Relaxed structures: Ca4Cu

In Ca4Cu, one Cu atom in 8 was replaced by Li, Pd or Au. All runs used one cell of 40 atoms, in which the atoms and the lattice relaxed.

Ca4Cu (Pm-3m), relaxed in PBEsol (our DFT code):
{"group": "Pm-3m", "cell": {"a": 5.618}, "sites": [["Ca", "1a", 0, 0, 0], ["Ca", "3c", 0, 0.5, 0.5], ["Cu", "1b", 0.5, 0.5, 0.5]]}

Ca4Cu (Pm-3m), relaxed in r2SCAN+SOC (our DFT code):
{"group": "Pm-3m", "cell": {"a": 5.702}, "sites": [["Ca", "1a", 0, 0, 0], ["Ca", "3c", 0, 0.5, 0.5], ["Cu", "1b", 0.5, 0.5, 0.5]]}

Ca4Cu (Pm-3m), relaxed in optB88-vdW (CP2K):
{"group": "Pm-3m", "cell": {"a": 5.679}, "sites": [["Ca", "1a", 0, 0, 0], ["Ca", "3c", 0, 0.5, 0.5], ["Cu", "1b", 0.5, 0.5, 0.5]]}

Li substituting for Cu in Ca4Cu (Pm-3m), 1 in 8, relaxed in r2SCAN (our DFT code):
{"group": "Pm-3m", "cell": {"a": 11.464}, "sites": [["Ca", "6e", 0, 0, 0.2593], ["Ca", "6f", 0.2502, 0.5, 0.5], ["Ca", "8g", 0.2467, 0.2467, 0.2467], ["Ca", "12h", 0, 0.2505, 0.5], ["Cu", "1b", 0.5, 0.5, 0.5], ["Cu", "3c", 0, 0.5, 0.5], ["Cu", "3d", 0, 0, 0.5], ["Li", "1a", 0, 0, 0]]}

Li substituting for Cu in Ca4Cu (Pm-3m), 1 in 8, relaxed in PBEsol (our DFT code):
{"group": "Pm-3m", "cell": {"a": 11.292}, "sites": [["Ca", "6e", 0, 0, 0.2587], ["Ca", "6f", 0.2502, 0.5, 0.5], ["Ca", "8g", 0.247, 0.247, 0.247], ["Ca", "12h", 0, 0.2504, 0.5], ["Cu", "1b", 0.5, 0.5, 0.5], ["Cu", "3c", 0, 0.5, 0.5], ["Cu", "3d", 0, 0, 0.5], ["Li", "1a", 0, 0, 0]]}

Li substituting for Cu in Ca4Cu (Pm-3m), 1 in 8, relaxed in r2SCAN+SOC (our DFT code):
{"group": "Pm-3m", "cell": {"a": 11.462}, "sites": [["Ca", "6e", 0, 0, 0.2594], ["Ca", "6f", 0.2502, 0.5, 0.5], ["Ca", "8g", 0.2469, 0.2469, 0.2469], ["Ca", "12h", 0, 0.2505, 0.5], ["Cu", "1b", 0.5, 0.5, 0.5], ["Cu", "3c", 0, 0.5, 0.5], ["Cu", "3d", 0, 0, 0.5], ["Li", "1a", 0, 0, 0]]}

Li substituting for Cu in Ca4Cu (Pm-3m), 1 in 8, relaxed in optB88-vdW (CP2K):
{"group": "Pm-3m", "cell": {"a": 11.411}, "sites": [["Ca", "6e", 0, 0, 0.2579], ["Ca", "6f", 0.2502, 0.5, 0.5], ["Ca", "8g", 0.2473, 0.2473, 0.2473], ["Ca", "12h", 0, 0.2505, 0.5], ["Cu", "1b", 0.5, 0.5, 0.5], ["Cu", "3c", 0, 0.5, 0.5], ["Cu", "3d", 0, 0, 0.5], ["Li", "1a", 0, 0, 0]]}

Pd substituting for Cu in Ca4Cu (Pm-3m), 1 in 8, relaxed in r2SCAN (our DFT code):
{"group": "Pm-3m", "cell": {"a": 11.4}, "sites": [["Ca", "6e", 0, 0, 0.2484], ["Ca", "6f", 0.2499, 0.5, 0.5], ["Ca", "8g", 0.2501, 0.2501, 0.2501], ["Ca", "12h", 0, 0.2498, 0.5], ["Cu", "1b", 0.5, 0.5, 0.5], ["Cu", "3c", 0, 0.5, 0.5], ["Cu", "3d", 0, 0, 0.5], ["Pd", "1a", 0, 0, 0]]}

Pd substituting for Cu in Ca4Cu (Pm-3m), 1 in 8, relaxed in PBEsol (our DFT code):
{"group": "Pm-3m", "cell": {"a": 11.232}, "sites": [["Ca", "6e", 0, 0, 0.2488], ["Ca", "6f", 0.25, 0.5, 0.5], ["Ca", "8g", 0.25, 0.25, 0.25], ["Ca", "12h", 0, 0.2498, 0.5], ["Cu", "1b", 0.5, 0.5, 0.5], ["Cu", "3c", 0, 0.5, 0.5], ["Cu", "3d", 0, 0, 0.5], ["Pd", "1a", 0, 0, 0]]}

Pd substituting for Cu in Ca4Cu (Pm-3m), 1 in 8, relaxed in r2SCAN+SOC (our DFT code):
{"group": "Pm-3m", "cell": {"a": 11.398}, "sites": [["Ca", "6e", 0, 0, 0.2483], ["Ca", "6f", 0.2499, 0.5, 0.5], ["Ca", "8g", 0.2499, 0.2499, 0.2499], ["Ca", "12h", 0, 0.2497, 0.5], ["Cu", "1b", 0.5, 0.5, 0.5], ["Cu", "3c", 0, 0.5, 0.5], ["Cu", "3d", 0, 0, 0.5], ["Pd", "1a", 0, 0, 0]]}

Pd substituting for Cu in Ca4Cu (Pm-3m), 1 in 8, relaxed in optB88-vdW (CP2K):
{"group": "Pm-3m", "cell": {"a": 11.354}, "sites": [["Ca", "6e", 0, 0, 0.2489], ["Ca", "6f", 0.2499, 0.5, 0.5], ["Ca", "8g", 0.2503, 0.2503, 0.2503], ["Ca", "12h", 0, 0.2499, 0.5], ["Cu", "1b", 0.5, 0.5, 0.5], ["Cu", "3c", 0, 0.5, 0.5], ["Cu", "3d", 0, 0, 0.5], ["Pd", "1a", 0, 0, 0]]}

Au substituting for Cu in Ca4Cu (Pm-3m), 1 in 8, relaxed in r2SCAN (our DFT code):
{"group": "Pm-3m", "cell": {"a": 11.428}, "sites": [["Au", "1a", 0, 0, 0], ["Ca", "6e", 0, 0, 0.2529], ["Ca", "6f", 0.2501, 0.5, 0.5], ["Ca", "8g", 0.2505, 0.2505, 0.2505], ["Ca", "12h", 0, 0.2502, 0.5], ["Cu", "1b", 0.5, 0.5, 0.5], ["Cu", "3c", 0, 0.5, 0.5], ["Cu", "3d", 0, 0, 0.5]]}

Au substituting for Cu in Ca4Cu (Pm-3m), 1 in 8, relaxed in PBEsol (our DFT code):
{"group": "Pm-3m", "cell": {"a": 11.262}, "sites": [["Au", "1a", 0, 0, 0], ["Ca", "6e", 0, 0, 0.2532], ["Ca", "6f", 0.2501, 0.5, 0.5], ["Ca", "8g", 0.2504, 0.2504, 0.2504], ["Ca", "12h", 0, 0.2502, 0.5], ["Cu", "1b", 0.5, 0.5, 0.5], ["Cu", "3c", 0, 0.5, 0.5], ["Cu", "3d", 0, 0, 0.5]]}

Au substituting for Cu in Ca4Cu (Pm-3m), 1 in 8, relaxed in r2SCAN+SOC (our DFT code):
{"group": "Pm-3m", "cell": {"a": 11.424}, "sites": [["Au", "1a", 0, 0, 0], ["Ca", "6e", 0, 0, 0.252], ["Ca", "6f", 0.2501, 0.5, 0.5], ["Ca", "8g", 0.2504, 0.2504, 0.2504], ["Ca", "12h", 0, 0.2501, 0.5], ["Cu", "1b", 0.5, 0.5, 0.5], ["Cu", "3c", 0, 0.5, 0.5], ["Cu", "3d", 0, 0, 0.5]]}

Au substituting for Cu in Ca4Cu (Pm-3m), 1 in 8, relaxed in optB88-vdW (CP2K):
{"group": "Pm-3m", "cell": {"a": 11.383}, "sites": [["Au", "1a", 0, 0, 0], ["Ca", "6e", 0, 0, 0.2532], ["Ca", "6f", 0.2501, 0.5, 0.5], ["Ca", "8g", 0.2505, 0.2505, 0.2505], ["Ca", "12h", 0, 0.2502, 0.5], ["Cu", "1b", 0.5, 0.5, 0.5], ["Cu", "3c", 0, 0.5, 0.5], ["Cu", "3d", 0, 0, 0.5]]}
